Tetragonal ScSbO4 from first principles

This crystal was modelled from ScPO4 (I41/amd) by replacing P by Sb.

We optimised the atoms and lattice with plane-wave PBEsol in VASP, keeping the symmetry. We then ran the hybrid HSE06 (VASP) and r2SCAN (VASP) on the result. For comparison we relaxed it with the machine-learned potential MACE-MPA-0.

Computing times, on virtual CPUs of a shared Intel Xeon server
Method | k-points | One run
PBEsol (VASP) | 6×6×6 | 2.3 min on 1 CPU
r2SCAN (VASP) | 6×6×6 | 3.4 min on 2 CPUs
HSE06 (VASP) | 3×3×3 | 3.3 min on 4 CPUs
MACE-MPA-0 | n/a | under 1 s on 1 CPU
One run is the wall time to compute the 12-atom cell from scratch, at fixed geometry with those k-points, plus any analysis of its bands, orbitals and charges, which differs between methods.

Spin-orbit coupling is left out of the properties listed below, though the crystal holds Sb.

Tetragonal, I41/amd (No. 141, origin choice 1), with a = 6.844 Å, c = 6.647 Å
O 16h (0.306, 0, 0.048)
Sb 4b (0, 0, 1/2)
Sc 4a (0, 0, 0)

Sc has 8 O at 2.12 to 2.39 Å; Sb has 4 O at 1.89 Å.

Property | Method and value
Band gap (eV) | PBEsol gives 2.04, HSE06 gives 3.80, r2SCAN gives 2.65
Formation energy (eV/atom) | PBEsol gives −2.166, MACE-MPA-0 gives −2.261
Volume per atom (Å³) | PBEsol gives 12.97, MACE-MPA-0 gives 13.41
Mean static permittivity | PBEsol gives 22.0
Bulk modulus (GPa) | PBEsol gives 149, MACE-MPA-0 gives 150
Harmonic-mean electron mass (m_e) | PBEsol gives 0.363
Harmonic-mean hole mass (m_e) | PBEsol gives 1.66
Mean electronic permittivity | PBEsol gives 4.86
Shear modulus (GPa) | PBEsol gives 36, MACE-MPA-0 gives 51
Debye temperature from elasticity (K) | PBEsol gives 385, MACE-MPA-0 gives 459
Highest TO phonon at Γ (cm⁻¹) | PBEsol gives 826, MACE-MPA-0 gives 812

In PBEsol the gap is indirect; the valence edge is mainly O p; the conduction edge is mainly O p and Sb s.

At 0 K, PBEsol finds no imaginary vibration at the zone centre.